Relaxed structures: Mn3ZnC2

In Mn3ZnC2, the spins of the Mn atoms were started parallel, alternating in sign from one plane of Mn to the next, or absent. Indices refer to the conventional cell of the ordered crystal (P63/mmc). The atoms, the lattice and the sizes of the moments relaxed in each state.

Mn3ZnC2 (P63/mmc), spins ferromagnetic, relaxed in r2SCAN (doubtful):
{"group": "P6_3/mmc", "cell": {"a": 2.892, "c": 17.344}, "sites": [["C", "4f", "1/3", "2/3", 0.5724], ["Mn", "2a", 0, 0, 0], ["Mn", "4f", "1/3", "2/3", 0.1287], ["Zn", "2b", 0, 0, 0.25]]}

Mn3ZnC2 (P63/mmc), spins ferromagnetic, relaxed in HSE06 (doubtful):
{"group": "P6_3/mmc", "cell": {"a": 2.915, "c": 17.926}, "sites": [["C", "4f", "1/3", "2/3", 0.57], ["Mn", "2a", 0, 0, 0], ["Mn", "4f", "1/3", "2/3", 0.1283], ["Zn", "2b", 0, 0, 0.25]]}

Mn3ZnC2 (started in P63/mmc), spins alternating (11-20) planes, relaxed in PBEsol:
{"group": "Cmcm", "cell": {"a": 2.828, "b": 4.953, "c": 16.857}, "sites": [["C", "8f", 0, 0.3343, 0.5717], ["Mn", "4a", 0, 0, 0], ["Mn", "8f", 0, 0.3312, 0.1276], ["Zn", "4c", 0, 0.0016, 0.25]]}

Mn3ZnC2 (started in P63/mmc), spins alternating (11-20) planes, relaxed in r2SCAN:
{"group": "Cmcm", "cell": {"a": 2.888, "b": 5.036, "c": 17.435}, "sites": [["C", "8f", 0, 0.3403, 0.5715], ["Mn", "4a", 0, 0, 0], ["Mn", "8f", 0, 0.3241, 0.1301], ["Zn", "4c", 0, 0.0032, 0.75]]}

Mn3ZnC2 (started in P63/mmc), spins alternating (11-20) planes, relaxed in HSE06:
{"group": "Cmcm", "cell": {"a": 2.963, "b": 5.151, "c": 17.939}, "sites": [["C", "8f", 0, 0.3385, 0.5692], ["Mn", "4a", 0, 0, 0], ["Mn", "8f", 0, 0.3288, 0.1291], ["Zn", "4c", 0, 0.0014, 0.25]]}

Mn3ZnC2 (P63/mmc), no spin, relaxed in PBEsol:
{"group": "P6_3/mmc", "cell": {"a": 2.867, "c": 16.36}, "sites": [["C", "4f", "1/3", "2/3", 0.5712], ["Mn", "2a", 0, 0, 0], ["Mn", "4f", "1/3", "2/3", 0.1224], ["Zn", "2b", 0, 0, 0.25]]}

Mn3ZnC2 (P63/mmc), no spin, relaxed in r2SCAN:
{"group": "P6_3/mmc", "cell": {"a": 2.881, "c": 16.477}, "sites": [["C", "4f", "1/3", "2/3", 0.5716], ["Mn", "2a", 0, 0, 0], ["Mn", "4f", "1/3", "2/3", 0.1217], ["Zn", "2b", 0, 0, 0.25]]}

Mn3ZnC2 (P63/mmc), no spin, relaxed in HSE06:
{"group": "P6_3/mmc", "cell": {"a": 2.875, "c": 16.343}, "sites": [["C", "4f", "1/3", "2/3", 0.5713], ["Mn", "2a", 0, 0, 0], ["Mn", "4f", "1/3", "2/3", 0.1193], ["Zn", "2b", 0, 0, 0.25]]}
